Relaxed structures: BN

In a sheet of BN, one N atom in 16 was replaced by C, O or S. All runs used one cell of 32 atoms, in which the atoms and the in-plane lattice relaxed.

A sheet of BN, relaxed in r2SCAN+D3(BJ):
32
Lattice="9.9957 0 0 -4.9978 8.6565 0 0 0 13" pbc="T T F"
B 0 0 6.5
B 2.499 0 6.5
B 4.998 0 6.5
B 7.497 0 6.5
N 0 1.443 6.5
N 2.499 1.443 6.5
N 4.998 1.443 6.5
N 7.497 1.443 6.5
B -1.249 2.164 6.5
B 1.249 2.164 6.5
B 3.748 2.164 6.5
B 6.247 2.164 6.5
N -1.249 3.607 6.5
N 1.249 3.607 6.5
N 3.748 3.607 6.5
N 6.247 3.607 6.5
B -2.499 4.328 6.5
B 0 4.328 6.5
B 2.499 4.328 6.5
B 4.998 4.328 6.5
N -2.499 5.771 6.5
N 0 5.771 6.5
N 2.499 5.771 6.5
N 4.998 5.771 6.5
B -3.748 6.492 6.5
B -1.249 6.492 6.5
B 1.249 6.492 6.5
B 3.748 6.492 6.5
N -3.748 7.935 6.5
N -1.249 7.935 6.5
N 1.249 7.935 6.5
N 3.748 7.935 6.5

C substituting for N in a sheet of BN, 1 in 16, spin-polarized, relaxed in r2SCAN:
32
Lattice="10.0509 0 0 -5.0254 8.7043 0 0 0 13" pbc="T T F"
B 2.514 -0.001 6.5
B 5.025 0.001 6.5
B 7.537 -0.001 6.5
N 5.025 1.45 6.5
C 0 1.451 6.5
N 2.54 1.456 6.5
N 7.511 1.456 6.5
B 1.308 2.206 6.5
B 3.783 2.179 6.5
B 6.268 2.179 6.5
B 8.743 2.206 6.5
N -1.275 3.647 6.5
N 1.275 3.647 6.5
N 3.774 3.629 6.5
N 6.277 3.629 6.5
B 0 4.353 6.5
B 2.522 4.363 6.5
B 5.025 4.352 6.5
B 7.529 4.363 6.5
N -2.512 5.803 6.5
N 0 5.803 6.5
N 2.512 5.803 6.5
N 5.025 5.798 6.5
B -1.257 6.528 6.5
B 1.257 6.528 6.5
B 3.765 6.515 6.5
B 6.286 6.515 6.5
N -3.761 7.953 6.5
N -1.256 7.979 6.5
N 1.256 7.979 6.5
N 3.761 7.953 6.5
B 5.025 8.644 6.5

C substituting for N in a sheet of BN, 1 in 16, spin-polarized, relaxed in r2SCAN+D3(BJ):
32
Lattice="10.0458 0 0 -5.0229 8.6999 0 0 0 13" pbc="T T F"
B 2.512 -0.001 6.5
B 5.023 0.001 6.5
B 7.533 -0.001 6.5
C 0 1.45 6.5
N 5.023 1.449 6.5
N 2.538 1.456 6.5
N 7.508 1.456 6.5
B 1.307 2.205 6.5
B 3.781 2.178 6.5
B 6.265 2.178 6.5
B 8.738 2.205 6.5
N -1.274 3.645 6.5
N 1.274 3.645 6.5
N 3.772 3.628 6.5
N 6.274 3.628 6.5
B 5.023 4.35 6.5
B 0 4.351 6.5
B 2.521 4.36 6.5
B 7.525 4.36 6.5
N -2.511 5.8 6.5
N 0 5.8 6.5
N 2.511 5.8 6.5
N 5.023 5.795 6.5
B -1.257 6.524 6.5
B 1.257 6.524 6.5
B 3.763 6.511 6.5
B 6.283 6.511 6.5
N -3.759 7.949 6.5
N 3.759 7.949 6.5
N -1.256 7.975 6.5
N 1.256 7.975 6.5
B 5.023 8.64 6.5

O substituting for N in a sheet of BN, 1 in 16, spin-polarized, relaxed in r2SCAN+D3(BJ):
32
Lattice="10.0011 0 0 -5.0006 8.6612 0 0 0 13" pbc="T T F"
O 0 1.444 6.5
N 2.494 1.441 6.5
N 5.001 1.442 6.5
N 7.508 1.441 6.5
B 1.294 2.19 6.5
B 3.754 2.165 6.5
B 6.247 2.165 6.5
B 8.707 2.19 6.5
N -1.245 3.604 6.5
N 1.245 3.604 6.5
N 3.75 3.608 6.5
N 6.252 3.608 6.5
B -2.502 4.334 6.5
B 0 4.344 6.5
B 2.502 4.334 6.5
B 5.001 4.331 6.5
N -2.499 5.775 6.5
N 0 5.777 6.5
N 2.499 5.775 6.5
N 5.001 5.775 6.5
B -3.748 6.493 6.5
B -1.243 6.5 6.5
B 1.243 6.5 6.5
B 3.748 6.493 6.5
N -3.752 7.946 6.5
N -1.247 7.938 6.5
N 1.247 7.938 6.5
N 3.752 7.946 6.5
B 5.001 8.611 6.5
B -2.489 8.655 6.5
B 0 8.653 6.5
B 2.489 8.655 6.5

S substituting for N in a sheet of BN, 1 in 16, spin-polarized, relaxed in r2SCAN:
32
Lattice="10.0102 0 0 -5.0051 8.6691 0 0 0 13" pbc="T T F"
N 4.999 1.441 6.358
B 3.752 2.164 6.395
B 6.247 2.164 6.395
N 3.747 3.61 6.367
N 6.251 3.61 6.367
B 2.498 4.336 6.395
B 4.999 4.333 6.352
B 7.501 4.336 6.395
N -2.507 5.779 6.358
N -0.006 5.781 6.404
N 2.495 5.779 6.358
N 4.999 5.778 6.367
B -1.255 6.501 6.388
B 1.243 6.501 6.388
B 3.745 6.497 6.395
B 6.253 6.497 6.395
N -1.254 7.943 6.404
N 1.242 7.943 6.404
B -0.006 8.665 6.388
N 2.506 1.437 6.52
N 7.492 1.437 6.52
N -1.257 3.621 6.52
N 1.245 3.621 6.52
B -0.006 4.343 6.495
N -3.75 7.939 6.52
N 3.738 7.939 6.52
B -2.499 8.662 6.495
B 2.487 8.662 6.495
B 1.304 2.199 6.721
B 8.695 2.199 6.721
B 4.999 8.6 6.721
S -0.006 1.443 7.879

S substituting for N in a sheet of BN, 1 in 16, spin-polarized, relaxed in PBEsol:
32
Lattice="10.0258 0 0 -5.0129 8.6826 0 0 0 13" pbc="T T F"
B 5.007 4.339 6.347
N 5.007 1.443 6.357
B 3.758 2.168 6.392
B 6.256 2.168 6.392
N 3.753 3.615 6.363
N 6.261 3.615 6.363
B 2.502 4.343 6.392
B 7.512 4.343 6.392
N -2.51 5.788 6.357
N -0.006 5.79 6.408
N 2.499 5.788 6.357
N 5.007 5.787 6.363
B -1.257 6.511 6.39
B 1.245 6.511 6.39
B 3.751 6.507 6.392
B 6.263 6.507 6.392
N -1.256 7.955 6.408
N 1.244 7.955 6.408
B -0.006 8.678 6.39
N 2.51 1.44 6.522
N 7.504 1.44 6.522
N -1.259 3.627 6.522
N 1.248 3.627 6.522
B -0.006 4.351 6.5
N -3.756 7.951 6.522
N 3.744 7.951 6.522
B -2.502 8.675 6.5
B 2.491 8.675 6.5
B 1.309 2.204 6.726
B 8.705 2.204 6.726
B 5.007 8.609 6.726
S -0.006 1.445 7.862

S substituting for N in a sheet of BN, 1 in 16, spin-polarized, relaxed in r2SCAN+D3(BJ):
32
Lattice="10.0043 0 0 -5.0021 8.6639 0 0 0 13" pbc="T T F"
N 4.996 1.44 6.359
B 3.749 2.163 6.395
B 6.243 2.163 6.395
N 3.745 3.608 6.367
N 6.247 3.608 6.367
B 2.496 4.334 6.395
B 4.996 4.33 6.353
B 7.496 4.334 6.395
N -2.505 5.775 6.359
N -0.006 5.777 6.405
N 2.493 5.775 6.359
N 4.996 5.775 6.367
B -1.255 6.497 6.388
B 1.243 6.497 6.388
B 3.743 6.493 6.395
B 6.249 6.493 6.395
N -1.253 7.938 6.405
N 1.242 7.938 6.405
B -0.006 8.66 6.388
N 2.504 1.436 6.52
N 7.488 1.436 6.52
N -1.256 3.619 6.52
N 1.244 3.619 6.52
B -0.006 4.341 6.495
N -3.748 7.935 6.52
N 3.736 7.935 6.52
B -2.498 8.657 6.495
B 2.486 8.657 6.495
B 1.302 2.197 6.72
B 8.691 2.197 6.72
B 4.996 8.596 6.72
S -0.006 1.442 7.88
